Relaxed structures: Hf3SiO8

Biaxial strain was applied to Hf3SiO8 in the (010) plane. Positive strain is tensile. Indices refer to the conventional cell of the ordered crystal (C2/m). The atoms and the rest of the lattice relaxed, so that the only stress is the imposed one.

Hf3SiO8 (C2/m), -1% biaxial strain in the (010) plane, relaxed in PBE (VASP):
{"group": "C2/m", "cell": {"a": 9.192, "b": 6.267, "c": 4.697, "beta": 90.27}, "sites": [["Hf", "2d", 0, 0.5, 0.5], ["Hf", "4e", 0.25, 0.25, 0], ["O", "4i", 0.1398, 0.5, 0.1688], ["O", "4i", 0.1481, 0, 0.2254], ["O", "8j", 0.0935, 0.2188, 0.6809], ["Si", "2c", 0, 0, 0.5]]}

Hf3SiO8 (C2/m), +1% biaxial strain in the (010) plane, relaxed in PBE (VASP):
{"group": "C2/m", "cell": {"a": 9.378, "b": 6.192, "c": 4.792, "beta": 90.27}, "sites": [["Hf", "2d", 0, 0.5, 0.5], ["Hf", "4e", 0.25, 0.25, 0], ["O", "4i", 0.1408, 0.5, 0.1737], ["O", "4i", 0.1489, 0, 0.2227], ["O", "8j", 0.0931, 0.219, 0.681], ["Si", "2c", 0, 0, 0.5]]}

Hf3SiO8 (C2/m), +2% biaxial strain in the (010) plane, relaxed in PBE (VASP):
{"group": "C2/m", "cell": {"a": 9.471, "b": 6.16, "c": 4.839, "beta": 90.27}, "sites": [["Hf", "2d", 0, 0.5, 0.5], ["Hf", "4e", 0.25, 0.25, 0], ["O", "4i", 0.1414, 0.5, 0.1758], ["O", "4i", 0.1496, 0, 0.2211], ["O", "8j", 0.0927, 0.219, 0.6808], ["Si", "2c", 0, 0, 0.5]]}

Hf3SiO8 (C2/m), +2% biaxial strain in the (010) plane, other dimensions held, relaxed in PBE (VASP):
{"group": "C2/m", "cell": {"a": 9.471, "b": 6.228, "c": 4.839, "beta": 90.27}, "sites": [["Hf", "2d", 0, 0.5, 0.5], ["Hf", "4e", 0.25, 0.25, 0], ["O", "4i", 0.1421, 0.5, 0.1757], ["O", "4i", 0.1502, 0, 0.221], ["O", "8j", 0.0923, 0.2191, 0.6809], ["Si", "2c", 0, 0, 0.5]]}
